Monoclinic Sn2SSe2Te from first principles

The starting structure is that of SnS2 (Fd-3m), with 1/2 of the S replaced by Se and 1/4 of the S replaced by Te in one ordered arrangement.

Structure relaxed by PBEsol in our DFT code. Also run on that structure: mTASK (VASP). Relaxed separately: the machine-learned potential SevenNet-l3i5.

Computing times, on virtual CPUs of a shared AMD EPYC server
Method | k-points | One run
PBEsol (our DFT code) | 5×5×5 | 97 s on 1 CPU
r2SCAN (VASP) | 5×5×5 | not given
mTASK (VASP) | 5×5×5 | not given
HISS (our DFT code) | 3×3×3 | 77 s on 2 CPUs
HSE06 (VASP) | 3×3×3 | not given
SevenNet-l3i5 | n/a | under 1 s on 1 CPU
One run is the wall time to compute the 12-atom cell from scratch, at fixed geometry with those k-points, plus any analysis of its bands, orbitals and charges, which differs between methods.

Spin-orbit coupling is left out of the properties listed below, though the crystal holds Te. The formation energy's elemental references include the S8 molecule. mTASK is a more strongly nonlocal form of the meta-GGA TASK, made for the gaps of low-dimensional materials.

Property | Method and value
Band gap (eV) | PBEsol gives 0.00, mTASK gives 0.30
Formation energy (eV/atom) | PBEsol gives −0.289, SevenNet-l3i5 gives −0.265
Volume per atom (Å³) | PBEsol gives 26.98, SevenNet-l3i5 gives 29.28
Bulk modulus (GPa) | PBEsol gives 34, SevenNet-l3i5 gives 27
Harmonic-mean electron mass (m_e) | mTASK gives 0.581
Harmonic-mean hole mass (m_e) | mTASK gives 0.45
Shear modulus (GPa) | PBEsol gives 17, SevenNet-l3i5 gives 12
Debye temperature from elasticity (K) | PBEsol gives 192, SevenNet-l3i5 gives 162

It has no band gap in PBEsol.

At 0 K, PBEsol finds no imaginary vibration at the zone centre.

The crystal is monoclinic (C2/m). Its primitive cell in fractional coordinates:
a, b, c = 7.924, 7.924, 7.654 Å; α, β, γ = 122.16°, 122.16°, 58.13°
S 0.2636 0.2636 0.2425
S 0.7364 0.7364 0.7575
Se 0.2441 0.75 0.2505
Se 0.75 0.2441 0.2505
Se 0.7559 0.25 0.7495
Se 0.25 0.7559 0.7495
Sn 0.5 0 0
Sn 0 0.5 0
Sn 0.5 0.5 0.5
Sn 0.5 0.5 0
Te 0.2368 0.2368 0.6979
Te 0.7632 0.7632 0.3021